Computed properties of CuCd2InS4 (Cm)

CuCd2InS4 was modelled from AgCd2InS4 (Cm) by replacing Ag by Cu.

How was it computed?
The geometry is from r2SCAN (VASP, 500 eV cutoff) under symmetry constraints. Single-point runs followed with the hybrid HSE06 (VASP). Values from PBEsol (GPAW) follow a separate relaxation.

Computing times, on virtual CPUs of a shared Intel Xeon server
Method | k-points | One run
r2SCAN (VASP) | 6×4×6 | not given
PBEsol (GPAW) | 6×4×6 | 3.6 min on 2 CPUs
SCAN (GPAW) | 6×4×6 | 5.3 min on 8 CPUs
HSE12 (VASP) | 3×2×3 | not given
HSE06 (VASP) | 3×2×3 | not given
One run is the wall time to compute the 8-atom cell from scratch, at fixed geometry with those k-points, plus any analysis of its bands, orbitals and charges, which differs between methods.

The formation energy's elemental references include the S8 molecule. Optical values are for the mean permittivity over polarisations, from direct transitions, broadened by 0.1 eV or more, and lack excitons, local fields and phonons. They have a k-mesh of their own (10×6×10), which can leave them a few per cent off. For HSE06 they come from the transitions of r2SCAN, all moved by the difference between the direct gaps, which can jump by a few tenths of an eV where that gap changes its k-point or its bands. The onset of absorption is not the band gap. In tests on known crystals, it was typically 23% too low in PBEsol and 8% too low in r2SCAN, but 9% too high with the hybrid HSE06.

Where are the atoms?
{"space_group": "Cm (No. 8)", "abc_angstrom": [14.98, 4.039, 6.966], "angles": [90, 117.67, 90], "sites": [["S", "2a", 0.1735, 0, 0.17], ["S", "2a", 0.4453, 0, 0.0882], ["S", "2a", 0.6847, 0, 0.6795], ["S", "2a", 0.9433, 0, 0.6228], ["Cu", "2a", 0.9986, 0, 0.0051], ["Cd", "2a", 0.2554, 0, 0.93], ["Cd", "2a", 0.7486, 0, 0.3975], ["In", "2a", 0.4975, 0, 0.4808]]}

What does the calculation predict?
Property | r2SCAN | HSE06 | PBEsol
Band gap (eV) | 0.23 | 1.13 | 0.00
Formation energy (eV/atom) | −0.688 | n/a | −0.552
Volume per atom (Å³) | 23.33 | n/a | 22.65
Onset of strong absorption (10 per μm), in eV | 2.46 | 3.18 | n/a

The r2SCAN gap is so narrow that the bands may be crossed or inverted. The hybrid HSE12 in the program VASP disagrees on the band gap, giving 1.50 eV.

What is known of its stability?
At 0 K, the machine-learned potential MACE-MPA-0 finds no imaginary vibration in a supercell of 16 atoms.